Orthorhombic Rb2La2Sb2O from first principles

This crystal was built from K2La2Sb2O (Imm2; itself made from Ba4Sb2O by substitution) by replacing K by Rb.

The geometry is from PBE (VASP, 520 eV cutoff) under symmetry constraints. Values from the machine-learned potential MACE-MPA-0 follow a separate relaxation.

Computing times, on virtual CPUs of a shared server
Method | k-points | One run
PBE (VASP) | 8×8×8 | 4 min on 6 CPUs
MACE-MPA-0 | n/a | under 1 s on 1 CPU
One run is the wall time to compute the 7-atom cell from scratch, at fixed geometry with those k-points, plus any analysis of its bands, orbitals and charges, which differs between methods.

A machine-learned potential finds that this structure, once disturbed, distorts and gains at least 60 meV per atom.

{"space_group": "Imm2 (No. 44)", "abc_angstrom": [5.001, 5.175, 17.934], "angles": [90, 90, 90], "sites": [["O", "2a", 0, 0, 0.4588], ["Rb", "2a", 0, 0, 0.6807], ["Rb", "2b", 0, 0.5, 0.0148], ["Sb", "2a", 0, 0, 0.1386], ["Sb", "2a", 0, 0, 0.8722], ["La", "2a", 0, 0, 0.3364], ["La", "2b", 0, 0.5, 0.4984]]}

Formation energy (eV/atom): PBE gives −1.184, MACE-MPA-0 gives −1.246
Volume per atom (Å³): PBE gives 33.15, MACE-MPA-0 gives 32.33

It has no band gap in PBE.

At 0 K, MACE-MPA-0 finds it unstable, with imaginary vibration at the zone centre (down to 83i cm⁻¹).